Relaxed structures: NbWO4

In NbWO4 at 2 GPa, every W atom was replaced by Mo or Ta. Each began in the structure of NbWO4, and the atoms and the lattice relaxed at 2 GPa within its symmetry.

NbWO4 (Cmmm), at 2 GPa, relaxed in PBE (VASP):
{"group": "Cmmm", "cell": {"a": 7.023, "b": 7.085, "c": 2.788}, "sites": [["Nb", "2a", 0, 0, 0], ["O", "4h", 0.2199, 0, 0.5], ["O", "4i", 0, 0.2878, 0], ["W", "2c", 0, 0.5, 0.5]]}

NbMoO4 (Cmmm), at 2 GPa, relaxed in PBE (VASP):
{"group": "Cmmm", "cell": {"a": 6.976, "b": 7.013, "c": 2.817}, "sites": [["Mo", "2c", 0, 0.5, 0.5], ["Nb", "2a", 0, 0, 0], ["O", "4h", 0.2156, 0, 0.5], ["O", "4i", 0, 0.2881, 0]]}

NbTaO4 (Cmmm), at 2 GPa, relaxed in PBE (VASP):
{"group": "Cmmm", "cell": {"a": 7.011, "b": 7.018, "c": 2.904}, "sites": [["Nb", "2a", 0, 0, 0], ["O", "4g", 0.2089, 0.5, 0], ["O", "4j", 0, 0.2139, 0.5], ["Ta", "2c", 0, 0.5, 0.5]]}
